Trigonal WTiSe4 from first principles

This crystal was built from WMoSe4 (P-3m1; itself made from MoSe2 by substitution) by replacing Mo by Ti.

Structure relaxed by PBE+D3(BJ) in the program VASP.

Computing times, on virtual CPUs of a shared server
Method | k-points | One run
PBE+D3(BJ) (VASP) | 12×12×2 | 2.7 min on 6 CPUs
One run is the wall time to compute the 12-atom cell from scratch, at fixed geometry with those k-points, plus any analysis of its bands, orbitals and charges, which differs between methods.

The density of states is a broadened average over interpolated bands, and can be 20% or more from the value at the Fermi level itself.

The crystal is trigonal (P-3m1). Its primitive cell in extended XYZ format, in Å:
12
Lattice="3.3541 0 0 -1.677 2.9047 0 0 0 25.15" pbc="T T T"
Se 0 1.936 11.071
Se 1.677 0.968 4.775
Se 0 1.936 7.755
Se 1.677 0.968 1.495
Se 0 1.936 23.655
Se 1.677 0.968 17.395
Se 0 1.936 20.375
Se 1.677 0.968 14.079
Ti 0 1.936 3.13
Ti 1.677 0.968 22.02
W 1.677 0.968 9.414
W 0 1.936 15.736

Property | PBE+D3(BJ)
Formation energy (eV/atom) | −0.758
Volume per atom (Å³) | 20.42
Density of states within 0.4 eV of E_F (states/eV per atom) | 0.28

It has no band gap in PBE+D3(BJ), and the states at the Fermi level are mainly Ti d and Se p.